Relaxed structures: CdF2

Films of CdF2 with (111) faces were cut to different thicknesses. Each has the bulk's composition, and bare surfaces. The in-plane lattice was held at the bulk's, and all atoms relaxed.

The (111) surface of CdF2 (Fm-3m), 9.5 Å film, relaxed in PBE (VASP):
9
Lattice="3.8829 0 0 -1.9415 3.3627 0 0 0 20.926" pbc="T T F"
F 0 0 6.474
Cd 0 2.242 7.281
F 1.941 1.121 8.074
F 0 2.242 9.668
Cd 1.941 1.121 10.463
F 0 0 11.258
F 1.941 1.121 12.852
Cd 0 0 13.645
F 0 2.242 14.452

The (111) surface of CdF2 (Fm-3m), 12.7 Å film, relaxed in PBE (VASP):
12
Lattice="3.8829 0 0 -1.9415 3.3627 0 0 0 24.0964" pbc="T T F"
F 0 0 6.468
Cd 0 2.242 7.275
F 1.941 1.121 8.069
F 0 2.242 9.661
Cd 1.941 1.121 10.457
F 0 0 11.254
F 1.941 1.121 12.842
Cd 0 0 13.639
F 0 2.242 14.435
F 0 0 16.028
Cd 0 2.242 16.821
F 1.941 1.121 17.628

The (111) surface of CdF2 (Fm-3m), 15.9 Å film, relaxed in PBE (VASP):
15
Lattice="3.8829 0 0 -1.9415 3.3627 0 0 0 27.2669" pbc="T T F"
F 0 0 6.468
Cd 0 2.242 7.274
F 1.941 1.121 8.067
F 0 2.242 9.659
Cd 1.941 1.121 10.454
F 0 0 11.249
F 1.941 1.121 12.838
Cd 0 0 13.633
F 0 2.242 14.428
F 0 0 16.018
Cd 0 2.242 16.813
F 1.941 1.121 17.608
F 0 2.242 19.2
Cd 1.941 1.121 19.993
F 0 0 20.798

The (111) surface of CdF2 (Fm-3m), 19.0 Å film, relaxed in PBE (VASP):
18
Lattice="3.8829 0 0 -1.9415 3.3627 0 0 0 30.4373" pbc="T T F"
F 0 0 6.461
Cd 0 2.242 7.266
F 1.941 1.121 8.059
F 0 2.242 9.652
Cd 1.941 1.121 10.448
F 0 0 11.244
F 1.941 1.121 12.833
Cd 0 0 13.629
F 0 2.242 14.425
F 0 0 16.012
Cd 0 2.242 16.808
F 1.941 1.121 17.605
F 0 2.242 19.194
Cd 1.941 1.121 19.99
F 0 0 20.785
F 1.941 1.121 22.378
Cd 0 0 23.171
F 0 2.242 23.976
